Crystal record: Ni3PdSi8 (Pm-3m)

This crystal was derived from NiSi2 (Fm-3m) by replacing 25% of the Ni by Pd in an ordered pattern.

How was it computed?
Structure relaxed by r2SCAN in our DFT code. Relaxed separately: the hybrid HSE06 (our DFT code), PBEsol (our DFT code) and the machine-learned potential PET-OMat-S.

Computing times, on virtual CPUs of a shared AMD EPYC server
Method | k-points | One run
r2SCAN (our DFT code) | 6×6×6 | 27 s on 1 CPU
r2SCAN (VASP) | 6×6×6 | not given
PBEsol (our DFT code) | 6×6×6 | 20 s on 1 CPU
MS0 (VASP) | 6×6×6 | not given
HSE06 (our DFT code) | 6×6×6 | 44 s on 6 CPUs
PET-OMat-S | n/a | under 1 s on 1 CPU
One run is the wall time to compute the 12-atom cell from scratch, at fixed geometry with those k-points, plus any analysis of its bands, orbitals and charges, which differs between methods.

The properties listed below are for a state with no moment on Ni. HSE06 tends to make a metal's bands too wide and its moments too large, so a GGA is often nearer to measurement. The density of states is a broadened average over interpolated bands, and can be 20% or more from the value at the Fermi level itself.

Where are the atoms?
data_Ni3PdSi8
_symmetry_space_group_name_H-M 'Pm-3m'
_symmetry_Int_Tables_number 221
_cell_length_a 5.491
_cell_length_b 5.491
_cell_length_c 5.491
_cell_angle_alpha 90
_cell_angle_beta 90
_cell_angle_gamma 90
loop_
_atom_site_label
_atom_site_fract_x
_atom_site_fract_y
_atom_site_fract_z
Si1 0.2582 0.2582 0.2582
Pd1 0 0 0
Ni1 0 0.5 0.5

What does the calculation predict?
Formation energy (eV/atom): r2SCAN gives −0.281, HSE06 gives −0.303, PBEsol gives −0.396, PET-OMat-S gives −0.302
Volume per atom (Å³): r2SCAN gives 13.80, HSE06 gives 13.75, PBEsol gives 13.79, PET-OMat-S gives 14.06
Bulk modulus (GPa): HSE06 gives 151, PBEsol gives 151, PET-OMat-S gives 138
Density of states within 0.4 eV of E_F (states/eV per atom): r2SCAN gives 0.26, HSE06 gives 0.23, PBEsol gives 0.29

It has no band gap in r2SCAN, and the states at the Fermi level are mainly Ni d and Si s. It has none in HSE06 either. MS0 in the program VASP disagrees on the formation energy, giving −0.127 eV/atom.

What is known of its stability?
At 0 K, r2SCAN finds no imaginary vibration at the zone centre. Its r2SCAN energy of mixing from NiSi2 and PdSi2 in the Fm-3m structure is +17 meV/atom.